Relaxed structures: GeO2

The crystal structure of GeO2 was changed from P21/c to rutile or anatase. The composition was held, and the atoms and the lattice relaxed within each structure's symmetry.

GeO2 (P21/c), relaxed in r2SCAN (our DFT code):
{"group": "P2_1/c", "cell": {"a": 8.683, "b": 5.011, "c": 10.097, "beta": 124.95}, "sites": [["Ge", "4e", 0.1247, 0.6511, 0.7747], ["Ge", "4e", 0.3753, 0.6835, 0.1517], ["O", "4e", 0.0803, 0.1887, 0.2749], ["O", "4e", 0.1698, 0.7177, 0.6307], ["O", "4e", 0.3297, 0.7356, 0.9613], ["O", "4e", 0.4174, 0.1548, 0.7021]]}

GeO2 (P21/c), relaxed in PBEsol (our DFT code):
{"group": "P2_1/c", "cell": {"a": 8.753, "b": 5.01, "c": 10.115, "beta": 124.88}, "sites": [["Ge", "4e", 0.1247, 0.6554, 0.7757], ["Ge", "4e", 0.3751, 0.6863, 0.1524], ["O", "4e", 0.0819, 0.1872, 0.2768], ["O", "4e", 0.1687, 0.7179, 0.6299], ["O", "4e", 0.33, 0.7422, 0.9615], ["O", "4e", 0.4167, 0.1553, 0.7003]]}

GeO2 (P21/c), relaxed in LDA (CP2K):
{"group": "P2_1/c", "cell": {"a": 8.402, "b": 4.857, "c": 9.618, "beta": 123.18}, "sites": [["Ge", "4e", 0.124, 0.6049, 0.7674], ["Ge", "4e", 0.3761, 0.6902, 0.1464], ["O", "4e", 0.0827, 0.2422, 0.273], ["O", "4e", 0.1684, 0.6783, 0.6162], ["O", "4e", 0.3335, 0.6976, 0.9492], ["O", "4e", 0.4123, 0.1442, 0.7189]]}

GeO2 (I41/amd), relaxed in MS-PBEl (VASP):
{"group": "I4_1/amd", "origin": 2, "cell": {"a": 3.751, "c": 9.017}, "sites": [["Ge", "4a", 0, 0.25, 0.875], ["O", "8e", 0, 0.25, 0.0817]]}
